Relaxed structures: Ti2Mo5

Films of Ti2Mo5 were cut with (001) or (100) faces. Each has the bulk's composition, and bare surfaces. Indices refer to the conventional cell of the ordered crystal (C2/m). On the cubic axes of the simpler crystal in which Ti and Mo aren't told apart, (001) is of the type {310} and (100) is of the type {210}. The in-plane lattice was held at the bulk's, and all atoms relaxed.

Ti2Mo5 (C2/m), relaxed in r2SCAN:
{"group": "C2/m", "cell": {"a": 9.954, "b": 3.146, "c": 7.094, "beta": 98.72}, "sites": [["Mo", "2a", 0, 0, 0], ["Mo", "4i", 0.0698, 0.5, 0.7154], ["Mo", "4i", 0.1424, 0, 0.4358], ["Ti", "4i", 0.2087, 0.5, 0.1471]]}

The (001) surface of Ti2Mo5 (C2/m), 13.9 Å film, relaxed in PBEsol:
14
Lattice="3.1221 0 0 -1.5611 4.94 0 0 0 26.003" pbc="T T F"
Mo 1.561 3.108 6.705
Mo 0 4.817 7.51
Ti 0 1.941 8.46
Mo 1.561 3.838 9.544
Ti 1.561 0.832 10.54
Mo 0 2.857 11.515
Mo 1.561 4.819 12.545
Mo 1.561 1.876 13.458
Mo 0 3.838 14.488
Ti 0 0.923 15.464
Mo 1.561 2.857 16.459
Ti 0 4.754 17.543
Mo 0 1.878 18.493
Mo 1.561 3.587 19.298

The (001) surface of Ti2Mo5 (C2/m), 13.9 Å film, relaxed in r2SCAN:
14
Lattice="3.1464 0 0 -1.5732 4.977 0 0 0 26.003" pbc="T T F"
Mo 1.573 3.173 6.641
Mo 0 4.856 7.462
Ti 0 1.977 8.414
Mo 1.573 3.868 9.521
Ti 1.573 0.832 10.519
Mo 0 2.885 11.501
Mo 1.573 4.854 12.55
Mo 1.573 1.891 13.453
Mo 0 3.861 14.502
Ti 0 0.936 15.484
Mo 1.573 2.877 16.482
Ti 0 4.769 17.589
Mo 0 1.889 18.541
Mo 1.573 3.572 19.362

The (100) surface of Ti2Mo5 (C2/m), 9.8 Å film, relaxed in PBEsol:
14
Lattice="7.0346 0 0 0 3.1221 0 0 0 21.9705" pbc="T T F"
Ti 5.497 0 6.643
Mo 3.448 1.561 7.222
Mo 1.435 0 7.874
Mo 6.278 1.561 8.535
Mo 4.163 0 9.263
Mo 2.092 1.561 9.93
Ti 7.009 0 10.564
Ti 4.828 1.561 11.406
Mo 2.71 0 12.04
Mo 0.64 1.561 12.708
Mo 5.559 0 13.436
Mo 3.367 1.561 14.096
Mo 1.355 0 14.748
Ti 6.34 1.561 15.328

The (100) surface of Ti2Mo5 (C2/m), 9.8 Å film, relaxed in r2SCAN:
14
Lattice="7.094 0 0 0 3.1464 0 0 0 21.9705" pbc="T T F"
Ti 5.542 0 6.615
Mo 3.473 1.573 7.195
Mo 1.452 0 7.859
Mo 6.334 1.573 8.513
Mo 4.201 0 9.249
Mo 2.12 1.573 9.92
Ti 7.073 0 10.557
Ti 4.864 1.573 11.413
Mo 2.724 0 12.05
Mo 0.642 1.573 12.722
Mo 5.603 0 13.457
Mo 3.391 1.573 14.111
Mo 1.371 0 14.775
Ti 6.395 1.573 15.356
